Relaxed structures: BiCuSeO

Biaxial strain was applied to BiCuSeO in the (001) plane. Positive strain is tensile. The atoms and the rest of the lattice relaxed, so that the only stress is the imposed one.

BiCuSeO (P4/nmm), -1.5% biaxial strain in the (001) plane, relaxed in PBEsol:
{"group": "P4/nmm", "origin": 2, "cell": {"a": 3.837, "c": 9.056}, "sites": [["Bi", "2c", 0.25, 0.25, 0.642], ["Cu", "2a", 0.25, 0.75, 0], ["O", "2b", 0.25, 0.75, 0.5], ["Se", "2c", 0.25, 0.25, 0.1734]]}

BiCuSeO (P4/nmm), -1.5% biaxial strain in the (001) plane, relaxed in r2SCAN:
{"group": "P4/nmm", "origin": 2, "cell": {"a": 3.858, "c": 9.184}, "sites": [["Bi", "2c", 0.25, 0.25, 0.6391], ["Cu", "2a", 0.25, 0.75, 0], ["O", "2b", 0.25, 0.75, 0.5], ["Se", "2c", 0.25, 0.25, 0.1731]]}

BiCuSeO (P4/nmm), -0.75% biaxial strain in the (001) plane, relaxed in PBEsol:
{"group": "P4/nmm", "origin": 2, "cell": {"a": 3.867, "c": 8.972}, "sites": [["Bi", "2c", 0.25, 0.25, 0.6421], ["Cu", "2a", 0.25, 0.75, 0], ["O", "2b", 0.25, 0.75, 0.5], ["Se", "2c", 0.25, 0.25, 0.1732]]}

BiCuSeO (P4/nmm), -0.75% biaxial strain in the (001) plane, relaxed in r2SCAN:
{"group": "P4/nmm", "origin": 2, "cell": {"a": 3.887, "c": 9.106}, "sites": [["Bi", "2c", 0.25, 0.25, 0.6391], ["Cu", "2a", 0.25, 0.75, 0], ["O", "2b", 0.25, 0.75, 0.5], ["Se", "2c", 0.25, 0.25, 0.1729]]}

BiCuSeO (P4/nmm), +0.75% biaxial strain in the (001) plane, relaxed in PBEsol:
{"group": "P4/nmm", "origin": 2, "cell": {"a": 3.925, "c": 8.801}, "sites": [["Bi", "2c", 0.25, 0.25, 0.6421], ["Cu", "2a", 0.25, 0.75, 0], ["O", "2b", 0.25, 0.75, 0.5], ["Se", "2c", 0.25, 0.25, 0.1729]]}

BiCuSeO (P4/nmm), +0.75% biaxial strain in the (001) plane, relaxed in r2SCAN:
{"group": "P4/nmm", "origin": 2, "cell": {"a": 3.946, "c": 8.949}, "sites": [["Bi", "2c", 0.25, 0.25, 0.6389], ["Cu", "2a", 0.25, 0.75, 0], ["O", "2b", 0.25, 0.75, 0.5], ["Se", "2c", 0.25, 0.25, 0.1723]]}

BiCuSeO (P4/nmm), +1.5% biaxial strain in the (001) plane, relaxed in PBEsol:
{"group": "P4/nmm", "origin": 2, "cell": {"a": 3.954, "c": 8.714}, "sites": [["Bi", "2c", 0.25, 0.25, 0.6421], ["Cu", "2a", 0.25, 0.75, 0], ["O", "2b", 0.25, 0.75, 0.5], ["Se", "2c", 0.25, 0.25, 0.1727]]}

BiCuSeO (P4/nmm), +1.5% biaxial strain in the (001) plane, relaxed in r2SCAN:
{"group": "P4/nmm", "origin": 2, "cell": {"a": 3.976, "c": 8.87}, "sites": [["Bi", "2c", 0.25, 0.25, 0.6387], ["Cu", "2a", 0.25, 0.75, 0], ["O", "2b", 0.25, 0.75, 0.5], ["Se", "2c", 0.25, 0.25, 0.1721]]}

BiCuSeO (P4/nmm), +1.5% biaxial strain in the (001) plane, other dimensions held, relaxed in PBEsol:
{"group": "P4/nmm", "origin": 2, "cell": {"a": 3.954, "c": 8.887}, "sites": [["Bi", "2c", 0.25, 0.25, 0.6403], ["Cu", "2a", 0.25, 0.75, 0], ["O", "2b", 0.25, 0.75, 0.5], ["Se", "2c", 0.25, 0.25, 0.1715]]}

BiCuSeO (P4/nmm), +1.5% biaxial strain in the (001) plane, other dimensions held, relaxed in r2SCAN:
{"group": "P4/nmm", "origin": 2, "cell": {"a": 3.976, "c": 9.029}, "sites": [["Bi", "2c", 0.25, 0.25, 0.6372], ["Cu", "2a", 0.25, 0.75, 0], ["O", "2b", 0.25, 0.75, 0.5], ["Se", "2c", 0.25, 0.25, 0.1711]]}
